Relaxed structures: Te2SeO7

In a sheet of Te2SeO7, one Te atom in 8 was replaced by V or Bi. All runs used one cell of 40 atoms, in which the atoms and the in-plane lattice relaxed.

A sheet of Te2SeO7, relaxed in HSE06:
40
Lattice="4.8724 8.6538 0 -9.7447 0 0 0 0 23.1164" pbc="T T F"
O -7.712 0 6.789
O -2.839 0 6.789
Se -7.092 0 8.242
Se -2.22 0 8.242
O -6.151 1.34 8.554
O -1.278 1.34 8.554
O -1.278 7.314 8.554
O 3.594 7.314 8.554
O -8.258 0 9.451
O -3.386 0 9.451
Te -4.899 1.723 10.295
Te -0.027 1.723 10.295
Te -4.899 6.931 10.295
Te -0.027 6.931 10.295
O -5.516 0 10.885
O -0.643 0 10.885
O -6.422 2.556 11.042
O -1.55 2.556 11.042
O -1.55 6.098 11.042
O 3.323 6.098 11.042
O -3.986 1.771 12.074
O 0.887 1.771 12.074
O -3.986 6.883 12.074
O 0.887 6.883 12.074
O -3.079 4.327 12.231
O 1.793 4.327 12.231
Te -7.335 2.604 12.821
Te -2.463 2.604 12.821
Te -2.463 6.05 12.821
Te 2.41 6.05 12.821
O -5.822 4.327 13.665
O -0.95 4.327 13.665
O -3.715 2.987 14.562
O 1.158 2.987 14.562
O -3.715 5.666 14.562
O 1.158 5.666 14.562
Se -4.656 4.327 14.875
Se 0.216 4.327 14.875
O -5.275 4.327 16.327
O -0.403 4.327 16.327

A sheet of Te2SeO7, relaxed in PBEsol:
40
Lattice="4.744 8.7079 0 -9.488 0 0 0 0 23.1164" pbc="T T F"
O -7.576 0 6.769
O -2.832 0 6.769
Se -6.876 0 8.201
Se -2.132 0 8.201
O -5.928 1.366 8.48
O -1.184 1.366 8.48
O -1.184 7.342 8.48
O 3.56 7.342 8.48
O -8.013 0 9.492
O -3.269 0 9.492
Te -4.729 1.725 10.296
Te 0.015 1.725 10.296
Te -4.729 6.983 10.296
Te 0.015 6.983 10.296
O -5.412 0 10.888
O -0.668 0 10.888
O -6.328 2.564 10.958
O -1.584 2.564 10.958
O -1.584 6.144 10.958
O 3.16 6.144 10.958
O -3.956 1.79 12.159
O 0.788 1.79 12.159
O -3.04 4.354 12.228
O 1.704 4.354 12.228
O -3.956 6.917 12.159
O 0.788 6.917 12.159
Te -7.101 2.629 12.82
Te -2.357 2.629 12.82
Te -2.357 6.079 12.82
Te 2.387 6.079 12.82
O -5.641 4.354 13.624
O -0.897 4.354 13.624
O -3.556 2.988 14.637
O 1.188 2.988 14.637
O -3.556 5.72 14.637
O 1.188 5.72 14.637
Se -4.504 4.354 14.915
Se 0.24 4.354 14.915
O -5.204 4.354 16.347
O -0.46 4.354 16.347

A sheet of Te2SeO7, relaxed in r2SCAN:
40
Lattice="4.7988 8.5668 0 -9.5975 0 0 0 0 23.1164" pbc="T T F"
O -7.662 0 6.794
O -2.863 0 6.794
Se -6.97 0 8.22
Se -2.171 0 8.22
O -6.024 1.353 8.501
O -1.225 1.353 8.501
O -1.225 7.214 8.501
O 3.574 7.214 8.501
O -8.103 0 9.492
O -3.304 0 9.492
Te -4.796 1.726 10.29
Te 0.003 1.726 10.29
Te -4.796 6.841 10.29
Te 0.003 6.841 10.29
O -5.462 0 10.856
O -0.663 0 10.856
O -6.363 2.544 11.002
O -1.565 2.544 11.002
O -1.565 6.023 11.002
O 3.234 6.023 11.002
O -3.964 1.739 12.114
O 0.835 1.739 12.114
O -3.964 6.828 12.114
O 0.835 6.828 12.114
O -3.062 4.283 12.26
O 1.736 4.283 12.26
Te -7.195 2.558 12.826
Te -2.396 2.558 12.826
Te -2.396 6.009 12.826
Te 2.403 6.009 12.826
O -5.703 4.283 13.624
O -0.904 4.283 13.624
O -3.624 2.93 14.615
O 1.174 2.93 14.615
O -3.624 5.637 14.615
O 1.174 5.637 14.615
Se -4.571 4.283 14.896
Se 0.228 4.283 14.896
O -5.262 4.283 16.322
O -0.464 4.283 16.322

A sheet of Te2SeO7, relaxed in HISS:
40
Lattice="4.8734 8.5612 0 -9.7468 0 0 0 0 23.1164" pbc="T T F"
O -7.695 0 6.816
O -2.821 0 6.816
Se -7.099 0 8.264
Se -2.226 0 8.264
O -6.168 1.322 8.591
O -1.294 1.322 8.591
O -1.294 7.239 8.591
O 3.579 7.239 8.591
O -8.267 0 9.442
O -3.394 0 9.442
Te -4.908 1.718 10.299
Te -0.035 1.718 10.299
Te -4.908 6.843 10.299
Te -0.035 6.843 10.299
O -5.5 0 10.866
O -0.626 0 10.866
O -6.411 2.526 11.07
O -1.537 2.526 11.07
O -1.537 6.035 11.07
O 3.336 6.035 11.07
O -3.974 1.755 12.047
O 0.899 1.755 12.047
O -3.974 6.806 12.047
O 0.899 6.806 12.047
O -3.063 4.281 12.25
O 1.81 4.281 12.25
Te -7.345 2.563 12.818
Te -2.472 2.563 12.818
Te -2.472 5.999 12.818
Te 2.402 5.999 12.818
O -5.831 4.281 13.675
O -0.957 4.281 13.675
O -3.731 2.958 14.526
O 1.142 2.958 14.526
O -3.731 5.603 14.526
O 1.142 5.603 14.526
Se -4.662 4.281 14.852
Se 0.211 4.281 14.852
O -5.258 4.281 16.3
O -0.385 4.281 16.3

V substituting for Te in a sheet of Te2SeO7, 1 in 8, spin-polarized, relaxed in HSE06:
40
Lattice="4.839 8.8332 0 -9.8129 0.0684 0 0 0 23.1164" pbc="T T F"
O -7.325 0.546 6.83
O -3.158 0.315 6.984
Se -6.913 0.255 8.324
Se -2.457 0.236 8.398
O -1.26 7.65 8.543
O 3.287 7.679 8.592
O -1.442 1.511 8.705
O -5.87 1.449 8.901
O -8.198 0.177 9.378
O -3.566 0.161 9.664
Te -5.175 7.211 10.209
Te 0.089 1.771 10.292
Te -0.138 7.029 10.296
V -5.006 1.407 10.605
O -0.607 0.066 10.877
O -1.695 6.131 10.866
O 3.145 6.324 10.977
O -1.243 2.821 11.125
O -0.775 8.637 11.109
O -6.255 2.533 11.272
O -3.725 1.91 11.67
O -4.167 6.937 11.919
O -8.757 1.75 12.004
O -3.141 4.405 12.117
O 0.701 6.77 12.105
O 1.812 4.295 12.182
Te -2.607 6.168 12.644
Te -2.363 2.77 12.736
Te -7.326 2.675 12.844
Te 2.282 6.045 12.817
O -1.074 4.437 13.601
O -5.938 4.43 13.652
O -3.819 3.042 14.391
O -3.781 5.743 14.432
O 0.91 2.965 14.547
O 1.102 5.632 14.54
Se 0.075 4.344 14.849
Se -4.697 4.398 14.788
O -5.232 4.389 16.275
O -0.603 4.455 16.271

V substituting for Te in a sheet of Te2SeO7, 1 in 8, spin-polarized, relaxed in PBEsol:
40
Lattice="4.6596 8.8562 0 -9.5346 0.1151 0 0 0 23.1164" pbc="T T F"
O -7.17 0.523 6.783
O -3.192 0.379 7.034
Se -6.703 0.222 8.276
Se -2.384 0.251 8.403
O -1.205 7.628 8.462
O 3.133 7.655 8.528
O -1.269 1.496 8.617
O -5.66 1.449 8.856
O -7.993 0.136 9.388
O -3.41 0.214 9.787
Te -4.976 7.267 10.146
Te 0.082 1.756 10.334
Te -0.034 7.058 10.257
V -4.982 1.407 10.643
O -1.594 6.06 10.776
O -0.628 0.017 10.885
O 3.037 6.257 10.881
O -1.399 2.779 10.976
O -0.863 8.63 11.081
O -6.332 2.476 11.172
O -3.82 1.937 11.841
O -4.035 7.009 11.906
O -3.109 4.44 12.114
O 0.688 6.863 12.131
O 0.763 1.744 12.228
O 1.686 4.328 12.195
Te -2.436 6.197 12.59
Te -2.314 2.79 12.744
Te 2.315 6.076 12.778
Te -7.199 2.739 12.909
O -0.982 4.485 13.536
O -5.733 4.489 13.577
O -3.632 3.112 14.499
O -3.61 5.867 14.465
O 1.133 5.772 14.595
O 0.984 3.058 14.682
Se -4.533 4.505 14.812
Se 0.103 4.465 14.886
O -5.169 4.52 16.275
O -0.669 4.577 16.276

V substituting for Te in a sheet of Te2SeO7, 1 in 8, spin-polarized, relaxed in r2SCAN:
40
Lattice="4.7407 8.7704 0 -9.6324 0.0782 0 0 0 23.1164" pbc="T T F"
O -7.221 0.505 6.793
O -3.207 0.311 7.033
Se -6.769 0.216 8.282
Se -2.409 0.219 8.4
O -1.206 7.541 8.488
O -1.334 1.48 8.621
O 3.21 7.567 8.551
O -5.713 1.425 8.842
O -8.043 0.145 9.379
O -3.439 0.186 9.758
Te -5.022 7.14 10.177
Te 0.076 1.767 10.301
Te -0.063 6.955 10.278
V -4.977 1.398 10.61
O -0.616 0.036 10.85
O -1.616 6.005 10.835
O 3.105 6.213 10.936
O -1.375 2.753 11.027
O -0.833 8.544 11.063
O -6.313 2.496 11.17
O -3.808 1.9 11.819
O -4.061 6.926 11.922
O 0.868 1.711 12.128
O 0.715 6.791 12.122
O 1.733 4.292 12.219
O -3.114 4.381 12.156
Te -2.483 6.138 12.635
Te -2.331 2.728 12.758
Te 2.318 6.036 12.811
Te -7.228 2.661 12.861
O -0.983 4.414 13.548
O -5.769 4.418 13.574
O -3.683 3.05 14.492
O -3.664 5.777 14.473
O 0.982 2.985 14.643
O 1.13 5.678 14.584
Se -4.591 4.424 14.804
Se 0.11 4.372 14.872
O -5.235 4.438 16.253
O -0.647 4.486 16.26

V substituting for Te in a sheet of Te2SeO7, 1 in 8, spin-polarized, relaxed in HISS:
40
Lattice="4.8397 8.7416 0 -9.8163 0.0687 0 0 0 23.1164" pbc="T T F"
O -7.321 0.533 6.853
O -3.129 0.338 7
Se -6.925 0.255 8.341
Se -2.46 0.251 8.414
O -1.279 7.577 8.578
O 3.259 7.612 8.632
O -1.454 1.504 8.747
O -5.9 1.436 8.922
O -8.207 0.184 9.37
O -3.587 0.187 9.639
Te -5.187 7.126 10.211
Te 0.089 1.765 10.303
Te -0.153 6.939 10.296
V -4.999 1.398 10.599
O -0.587 0.065 10.856
O -1.687 6.055 10.882
O 3.161 6.261 11.007
O -0.765 8.54 11.096
O -1.229 2.771 11.173
O -6.242 2.506 11.297
O -3.717 1.892 11.658
O -4.15 6.859 11.88
O -8.733 1.731 11.974
O -3.123 4.356 12.137
O 0.707 6.683 12.074
O 1.832 4.245 12.203
Te -2.615 6.112 12.636
Te -2.377 2.722 12.742
Te -7.325 2.633 12.839
Te 2.268 5.991 12.816
O -1.094 4.378 13.623
O -5.953 4.393 13.671
O -3.843 3.025 14.365
O -3.797 5.69 14.384
O 0.897 2.927 14.504
O 1.079 5.561 14.5
Se 0.069 4.286 14.828
Se -4.707 4.367 14.768
O -5.206 4.377 16.253
O -0.57 4.389 16.254

Bi substituting for Te in a sheet of Te2SeO7, 1 in 8, spin-polarized, relaxed in HSE06:
40
Lattice="5.0808 8.8735 0 -9.8216 -0.181 0 0 0 23.1164" pbc="T T F"
O 2.487 8.493 6.683
O -2.915 7.971 6.864
O -6.398 0.848 8.213
Se -2.179 8.328 8.217
Se 2.92 8.617 8.197
O -1.278 1.136 8.496
O -1.202 7.084 8.743
O 3.824 7.334 8.743
O 1.627 8.727 9.249
O -3.308 8.545 9.48
Bi -5.028 1.674 9.919
Te -0.191 1.719 10.25
Te -4.578 7.015 10.441
Te 0.241 7.063 10.396
O -6.882 2.361 10.722
O -1.786 2.482 10.887
O -0.445 8.723 10.873
O -0.648 -0.011 10.956
O -1.076 6.061 11.334
O -5.951 6.07 11.459
O -4.256 2.183 11.982
O 0.636 2.05 12.073
O 1.89 4.527 12.144
O -3.482 7.233 12.054
O 1.345 7.207 12.105
O -2.966 4.563 12.253
Te -7.466 2.492 12.499
Te -2.669 2.718 12.708
Te 2.617 6.09 12.931
Te -2.169 6.167 12.945
O -5.899 4.456 13.775
O -0.844 4.46 13.809
O 1.336 5.852 14.526
O -3.761 3.19 14.573
O 1.323 3.158 14.581
O -3.764 5.879 14.556
Se -4.644 4.541 14.946
Se 0.398 4.459 14.921
O -5.239 4.55 16.407
O -0.097 4.625 16.414

Bi substituting for Te in a sheet of Te2SeO7, 1 in 8, spin-polarized, relaxed in PBEsol:
40
Lattice="4.8439 8.9085 0 -9.5686 -0.0656 0 0 0 23.1164" pbc="T T F"
O 2.261 8.7 6.642
O -3.018 8.458 6.839
Se 2.785 8.77 8.148
Se -2.198 8.682 8.193
O -6.151 1.171 8.254
O -1.165 1.262 8.467
O -1.233 7.343 8.559
O 3.721 7.429 8.575
O 1.533 8.819 9.302
O -3.275 8.805 9.557
Bi -4.759 1.78 10.073
Te -0.067 1.712 10.32
Te 0.089 7.173 10.333
Te -4.621 7.13 10.382
O -6.613 2.546 10.84
O -1.711 2.5 10.918
O -0.6 8.835 10.868
O 4.165 8.887 10.963
O -6.127 6.19 11.122
O -1.366 6.159 11.088
O 1.012 7.169 12.134
O -4.087 2.011 12.182
O 0.667 1.977 12.183
O -3.009 4.509 12.235
O 1.73 4.55 12.216
O -3.723 7.164 12.165
Te -7.199 2.689 12.649
Te -2.483 2.719 12.811
Te -2.232 6.166 12.888
Te 2.481 6.203 12.89
O -5.664 4.455 13.64
O -0.893 4.471 13.695
O 1.228 3.141 14.644
O -3.571 5.869 14.622
O 1.209 5.883 14.628
O -3.568 3.138 14.673
Se -4.522 4.506 14.923
Se 0.294 4.485 14.946
O -5.211 4.547 16.361
O -0.366 4.545 16.4

Bi substituting for Te in a sheet of Te2SeO7, 1 in 8, spin-polarized, relaxed in r2SCAN:
40
Lattice="5.0217 8.7502 0 -9.6571 -0.2073 0 0 0 23.1164" pbc="T T F"
O 2.427 8.31 6.655
O -2.91 7.877 6.883
O -6.253 0.874 8.162
Se -2.098 8.225 8.202
Se 2.924 8.462 8.152
O -1.217 1.127 8.401
O -1.112 6.955 8.683
O 3.848 7.174 8.687
O 1.66 8.591 9.264
O -3.177 8.449 9.533
Bi -4.882 1.694 9.894
Te -0.169 1.726 10.199
Te 0.278 6.95 10.405
Te -4.458 6.871 10.458
O -6.767 2.38 10.672
O -1.805 2.472 10.814
O -0.443 8.621 10.829
O -0.688 0.002 10.908
O -1.104 5.969 11.295
O -5.89 5.944 11.392
O -4.218 2.114 12.009
O 0.608 2.029 12.056
O -3.479 7.138 12.145
O 1.827 4.494 12.203
O 1.279 7.151 12.171
O -2.947 4.489 12.296
Te -7.305 2.429 12.475
Te -2.591 2.631 12.696
Te -2.097 6.084 12.987
Te 2.608 6.057 12.975
O -5.725 4.331 13.746
O -0.809 4.36 13.778
O -3.621 3.045 14.622
O 1.338 3.053 14.626
O 1.336 5.781 14.616
O -3.618 5.763 14.653
Se -4.519 4.405 14.983
Se 0.407 4.361 14.951
O -5.173 4.401 16.425
O -0.162 4.51 16.428

Bi substituting for Te in a sheet of Te2SeO7, 1 in 8, spin-polarized, relaxed in HISS:
40
Lattice="5.0752 8.739 0 -9.8268 -0.1691 0 0 0 23.1164" pbc="T T F"
O 2.531 8.343 6.701
O -2.875 7.801 6.861
O -6.404 0.8 8.24
Se -2.2 8.17 8.226
Se 2.897 8.468 8.219
O -1.315 1.106 8.552
O -1.269 6.94 8.816
O 3.768 7.201 8.805
O 1.576 8.584 9.203
O -3.366 8.407 9.421
Bi -5.065 1.661 9.923
Te -0.225 1.702 10.27
Te -4.569 6.889 10.431
Te 0.249 6.928 10.383
O -6.913 2.282 10.741
O -1.81 2.419 10.937
O -0.433 8.573 10.855
O 4.455 8.708 10.946
O -0.999 5.95 11.404
O -5.876 5.966 11.534
O -4.289 2.177 11.975
O -3.408 7.142 11.967
O 1.428 7.11 12.011
O 0.619 2.023 12.07
O 1.926 4.449 12.142
O -2.946 4.506 12.275
Te -7.495 2.434 12.5
Te -2.713 2.67 12.722
Te 2.633 6.006 12.912
Te -2.157 6.104 12.935
O -5.969 4.436 13.84
O -0.877 4.409 13.86
O 1.3 5.8 14.427
O 1.308 3.141 14.548
O -3.814 3.195 14.548
O -3.827 5.853 14.481
Se 0.398 4.43 14.903
Se -4.673 4.536 14.936
O -5.206 4.569 16.407
O -0.025 4.622 16.399
